Relaxed structures: SnGe2Si5

In SnGe2Si5, every Sn atom was replaced by C or Pb. Each began in the structure of SnGe2Si5, and the atoms and the lattice relaxed within its symmetry.

SnGe2Si5 (P3m1), relaxed in r2SCAN (our DFT code):
{"group": "P3m1", "cell": {"a": 3.958, "c": 13.173}, "sites": [["Ge", "1a", 0, 0, 0.4842], ["Ge", "1c", "2/3", "1/3", 0.2005], ["Si", "1a", 0, 0, 0.7816], ["Si", "1a", 0, 0, 0.9622], ["Si", "1c", "2/3", "1/3", 0.0189], ["Si", "1c", "2/3", "1/3", 0.5442], ["Si", "1c", "2/3", "1/3", 0.7244], ["Sn", "1a", 0, 0, 0.2839]]}

SnGe2Si5 (P3m1), relaxed in PBEsol (our DFT code):
{"group": "P3m1", "cell": {"a": 3.946, "c": 13.145}, "sites": [["Ge", "1a", 0, 0, 0.4856], ["Ge", "1c", "2/3", "1/3", 0.1989], ["Si", "1a", 0, 0, 0.781], ["Si", "1a", 0, 0, 0.9614], ["Si", "1c", "2/3", "1/3", 0.017], ["Si", "1c", "2/3", "1/3", 0.5452], ["Si", "1c", "2/3", "1/3", 0.7253], ["Sn", "1a", 0, 0, 0.2854]]}

SnGe2Si5 (P3m1), relaxed in vdW-DF-cx (VASP):
{"group": "P3m1", "cell": {"a": 3.96, "c": 13.233}, "sites": [["Ge", "1a", 0, 0, 0.4859], ["Ge", "1c", "2/3", "1/3", 0.1984], ["Si", "1a", 0, 0, 0.7812], ["Si", "1a", 0, 0, 0.9609], ["Si", "1c", "2/3", "1/3", 0.0162], ["Si", "1c", "2/3", "1/3", 0.5462], ["Si", "1c", "2/3", "1/3", 0.7256], ["Sn", "1a", 0, 0, 0.2857]]}

SnGe2Si5 (P3m1), relaxed in MS1 (VASP):
{"group": "P3m1", "cell": {"a": 3.96, "c": 13.167}, "sites": [["Ge", "1a", 0, 0, 0.4839], ["Ge", "1c", "2/3", "1/3", 0.2015], ["Si", "1a", 0, 0, 0.7815], ["Si", "1a", 0, 0, 0.9625], ["Si", "1c", "2/3", "1/3", 0.0193], ["Si", "1c", "2/3", "1/3", 0.5436], ["Si", "1c", "2/3", "1/3", 0.724], ["Sn", "1a", 0, 0, 0.2837]]}

SnGe2Si5 (P3m1), relaxed in HSE06 (our DFT code):
{"group": "P3m1", "cell": {"a": 3.961, "c": 13.156}, "sites": [["Ge", "1a", 0, 0, 0.4839], ["Ge", "1c", "2/3", "1/3", 0.2011], ["Si", "1a", 0, 0, 0.7817], ["Si", "1a", 0, 0, 0.9624], ["Si", "1c", "2/3", "1/3", 0.0189], ["Si", "1c", "2/3", "1/3", 0.544], ["Si", "1c", "2/3", "1/3", 0.7245], ["Sn", "1a", 0, 0, 0.2835]]}

SnGe2Si5 (P3m1), relaxed in LDA (CP2K):
{"group": "P3m1", "cell": {"a": 3.909, "c": 12.992}, "sites": [["Ge", "1a", 0, 0, 0.4838], ["Ge", "1c", "2/3", "1/3", 0.2014], ["Si", "1a", 0, 0, 0.7813], ["Si", "1a", 0, 0, 0.9624], ["Si", "1c", "2/3", "1/3", 0.019], ["Si", "1c", "2/3", "1/3", 0.5436], ["Si", "1c", "2/3", "1/3", 0.7244], ["Sn", "1a", 0, 0, 0.284]]}

CGe2Si5 (P3m1), relaxed in r2SCAN (our DFT code):
{"group": "P3m1", "cell": {"a": 3.713, "c": 12.365}, "sites": [["C", "1a", 0, 0, 0.2852], ["Ge", "1a", 0, 0, 0.4482], ["Ge", "1c", "2/3", "1/3", 0.2364], ["Si", "1a", 0, 0, 0.7815], ["Si", "1a", 0, 0, 0.9726], ["Si", "1c", "2/3", "1/3", 0.0405], ["Si", "1c", "2/3", "1/3", 0.5229], ["Si", "1c", "2/3", "1/3", 0.7128]]}

CGe2Si5 (P3m1), relaxed in PBEsol (our DFT code):
{"group": "P3m1", "cell": {"a": 3.702, "c": 12.353}, "sites": [["C", "1a", 0, 0, 0.2842], ["Ge", "1a", 0, 0, 0.4468], ["Ge", "1c", "2/3", "1/3", 0.2373], ["Si", "1a", 0, 0, 0.782], ["Si", "1a", 0, 0, 0.9727], ["Si", "1c", "2/3", "1/3", 0.0413], ["Si", "1c", "2/3", "1/3", 0.5231], ["Si", "1c", "2/3", "1/3", 0.7126]]}

CGe2Si5 (P3m1), relaxed in MS1 (VASP):
{"group": "P3m1", "cell": {"a": 3.724, "c": 12.331}, "sites": [["C", "1a", 0, 0, 0.2858], ["Ge", "1a", 0, 0, 0.4488], ["Ge", "1c", "2/3", "1/3", 0.2361], ["Si", "1a", 0, 0, 0.7811], ["Si", "1a", 0, 0, 0.9728], ["Si", "1c", "2/3", "1/3", 0.04], ["Si", "1c", "2/3", "1/3", 0.5224], ["Si", "1c", "2/3", "1/3", 0.713]]}

CGe2Si5 (P3m1), relaxed in HSE06 (our DFT code):
{"group": "P3m1", "cell": {"a": 3.706, "c": 12.355}, "sites": [["C", "1a", 0, 0, 0.285], ["Ge", "1a", 0, 0, 0.4481], ["Ge", "1c", "2/3", "1/3", 0.2366], ["Si", "1a", 0, 0, 0.7815], ["Si", "1a", 0, 0, 0.9725], ["Si", "1c", "2/3", "1/3", 0.0406], ["Si", "1c", "2/3", "1/3", 0.523], ["Si", "1c", "2/3", "1/3", 0.7129]]}

PbGe2Si5 (P3m1), unstable to distortion according to a learned potential, relaxed in PBEsol (our DFT code):
{"group": "P3m1", "cell": {"a": 3.956, "c": 13.362}, "sites": [["Ge", "1a", 0, 0, 0.492], ["Ge", "1c", "2/3", "1/3", 0.1915], ["Pb", "1a", 0, 0, 0.2887], ["Si", "1a", 0, 0, 0.7809], ["Si", "1a", 0, 0, 0.9583], ["Si", "1c", "2/3", "1/3", 0.0123], ["Si", "1c", "2/3", "1/3", 0.5494], ["Si", "1c", "2/3", "1/3", 0.7267]]}

PbGe2Si5 (P3m1), unstable to distortion according to a learned potential, relaxed in vdW-DF-cx (VASP):
{"group": "P3m1", "cell": {"a": 3.965, "c": 13.502}, "sites": [["Ge", "1a", 0, 0, 0.493], ["Ge", "1c", "2/3", "1/3", 0.1897], ["Pb", "1a", 0, 0, 0.2896], ["Si", "1a", 0, 0, 0.7812], ["Si", "1a", 0, 0, 0.9573], ["Si", "1c", "2/3", "1/3", 0.0109], ["Si", "1c", "2/3", "1/3", 0.5512], ["Si", "1c", "2/3", "1/3", 0.7271]]}

PbGe2Si5 (P3m1), unstable to distortion according to a learned potential, relaxed in MS1 (VASP):
{"group": "P3m1", "cell": {"a": 3.969, "c": 13.335}, "sites": [["Ge", "1a", 0, 0, 0.4897], ["Ge", "1c", "2/3", "1/3", 0.1951], ["Pb", "1a", 0, 0, 0.287], ["Si", "1a", 0, 0, 0.7812], ["Si", "1a", 0, 0, 0.9597], ["Si", "1c", "2/3", "1/3", 0.0151], ["Si", "1c", "2/3", "1/3", 0.5472], ["Si", "1c", "2/3", "1/3", 0.7251]]}

PbGe2Si5 (P3m1), unstable to distortion according to a learned potential, relaxed in HSE06 (our DFT code):
{"group": "P3m1", "cell": {"a": 3.969, "c": 13.341}, "sites": [["Ge", "1a", 0, 0, 0.4904], ["Ge", "1c", "2/3", "1/3", 0.1936], ["Pb", "1a", 0, 0, 0.2873], ["Si", "1a", 0, 0, 0.7812], ["Si", "1a", 0, 0, 0.9592], ["Si", "1c", "2/3", "1/3", 0.0139], ["Si", "1c", "2/3", "1/3", 0.5483], ["Si", "1c", "2/3", "1/3", 0.7261]]}

PbGe2Si5 (P3m1), unstable to distortion according to a learned potential, relaxed in LDA (CP2K):
{"group": "P3m1", "cell": {"a": 3.922, "c": 13.104}, "sites": [["Ge", "1a", 0, 0, 0.4877], ["Ge", "1c", "2/3", "1/3", 0.197], ["Pb", "1a", 0, 0, 0.2857], ["Si", "1a", 0, 0, 0.7811], ["Si", "1a", 0, 0, 0.9608], ["Si", "1c", "2/3", "1/3", 0.0161], ["Si", "1c", "2/3", "1/3", 0.546], ["Si", "1c", "2/3", "1/3", 0.7255]]}
